Mg6S2Se3Te (Pm)

This crystal was modelled from Zn6S2Se3Te (Pm; itself made from Zn2SSe by substitution) by replacing Zn by Mg.

Structure relaxed by r2SCAN in the program VASP. Relaxed separately: PBEsol (VASP) and the machine-learned potential MACE-MPA-0.

Computing times, on virtual CPUs of a shared Intel Xeon server
Method | k-points | One run
r2SCAN (VASP) | 4×7×3 | not given
PBEsol (VASP) | 4×7×3 | not given
LAK (VASP) | 4×7×3 | not given
HSE06@PBE (GPAW) | 2×4×2 | 3.1 min on 4 CPUs
MACE-MPA-0 | n/a | under 1 s on 1 CPU
One run is the wall time to compute the 12-atom cell from scratch, at fixed geometry with those k-points, plus any analysis of its bands, orbitals and charges, which differs between methods.

Spin-orbit coupling is left out of the properties listed below, though the crystal holds Te. The formation energy's elemental references include the S8 molecule.

Property | r2SCAN | PBEsol | MACE-MPA-0
Band gap (eV) | 2.44 | 1.70 | n/a
Formation energy (eV/atom) | −1.436 | −1.193 | −1.225
Volume per atom (Å³) | 26.02 | 25.92 | 27.02
Bulk modulus (GPa) | n/a | n/a | 48
Harmonic-mean electron mass (m_e) | 0.235 | 0.204 | n/a
Harmonic-mean hole mass (m_e) | 0.59 | 0.53 | n/a

In r2SCAN the gap is direct; the valence edge is mainly Te p; the conduction edge is mainly Mg s, Se s and S s.

At 0 K, MACE-MPA-0 finds no imaginary vibration in a supercell of 24 atoms.

The crystal is monoclinic (Pm). Its primitive cell in extended XYZ format, in Å:
12
Lattice="-7.2555 0 0.0092 0 4.1915 0 0.0243 0 -10.2674" pbc="T T T"
S -3.646 2.096 -5.114
S -6 2.096 -1.695
Mg -3.734 2.096 -7.573
Mg -7.113 0 -7.534
Mg -5.935 2.096 -4.155
Mg -2.489 0 -4.39
Mg -1.149 2.096 -1.096
Mg -4.899 0 -0.883
Se -4.803 0 -8.558
Se -7.206 0 -4.979
Se -2.472 0 -1.83
Te -1.207 2.096 -8.6